Relaxed structures: Sc2GaAl3N6

In Sc2GaAl3N6, every Ga atom was replaced by B or Y. Each began in the structure of Sc2GaAl3N6, and the atoms and the lattice relaxed within its symmetry.

Sc2BAl3N6 (Cm), relaxed in PBEsol:
{"group": "Cm", "cell": {"a": 5.383, "b": 9.286, "c": 5.633, "beta": 106.72}, "sites": [["Al", "2a", 0.0105, 0, 0.01], ["Al", "4b", 0.0097, 0.3383, 0.0047], ["B", "2a", 0.4582, 0, 0.3956], ["N", "2a", 0.1568, 0.5, 0.9166], ["N", "2a", 0.1737, 0, 0.3709], ["N", "4b", 0.0849, 0.359, 0.3689], ["N", "4b", 0.141, 0.1685, 0.8949], ["Sc", "4b", 0.4898, 0.3337, 0.5099]]}

YSc2Al3N6 (Cm), relaxed in PBEsol:
{"group": "Cm", "cell": {"a": 5.7, "b": 9.889, "c": 5.8, "beta": 109.01}, "sites": [["Al", "2a", 0.0019, 0, 0.9954], ["Al", "4b", 0.4971, 0.1695, 0.9953], ["N", "2a", 0.3675, 0, 0.0919], ["N", "2a", 0.4015, 0.5, 0.6513], ["N", "4b", 0.3681, 0.3347, 0.1078], ["N", "4b", 0.3741, 0.1774, 0.6507], ["Sc", "4b", 0.0002, 0.1661, 0.5009], ["Y", "2a", 0.4999, 0, 0.502]]}
